Orthorhombic V2SiGe from first principles

V2SiGe was modelled from Ti2SiGe (Pmm2; itself made from TiSi by substitution) by replacing Ti by V.

How was it computed?
The geometry is from PBE (GPAW, 600 eV cutoff) under symmetry constraints. Single-point runs followed with r2SCAN (VASP). Values from LDA (VASP) follow a separate relaxation.

Computing times, on virtual CPUs of a shared server
Method | k-points | One run
PBE (GPAW) | 11×10×9 | 1.7 min on 2 CPUs
LDA (VASP) | 11×10×9 | not given
r2SCAN (VASP) | 11×10×9 | not given
One run is the wall time to compute the 4-atom cell from scratch, at fixed geometry with those k-points, plus any analysis of its bands, orbitals and charges, which differs between methods.

A machine-learned potential finds that this structure, once disturbed, distorts and gains at least 21 meV per atom. The density of states is a broadened average over interpolated bands, and can be 20% or more from the value at the Fermi level itself. In a related crystal, the mean Fermi velocity still moved on a denser k-mesh. The Fermi velocity is from interpolated bands, which at times puts it 10 to 20% too low.

What does the calculation predict?
Property | PBE | r2SCAN | LDA
Formation energy (eV/atom) | −0.189 | n/a | −0.249
Volume per atom (Å³) | 13.84 | n/a | 13.01
Density of states at E_F (states/eV per atom) | 0.74 | 0.68 | 0.68
Mean Fermi velocity (10⁵ m/s) | 4.0 | 4.4 | 4.1

It has no band gap in PBE, and the states at the Fermi level are mainly V d. The machine-learned potential SevenNet-0 has no result, as it relaxes the parent to another structure.

Where are the atoms?
The crystal is orthorhombic (Pmmm). Its primitive cell in fractional coordinates:
a, b, c = 3.319, 3.779, 4.413 Å; α, β, γ = 90°, 90°, 90°
Si 0 0.5 0.5508
V 0 0 0.0508
V 0.5 0 0.5508
Ge 0.5 0.5 0.0508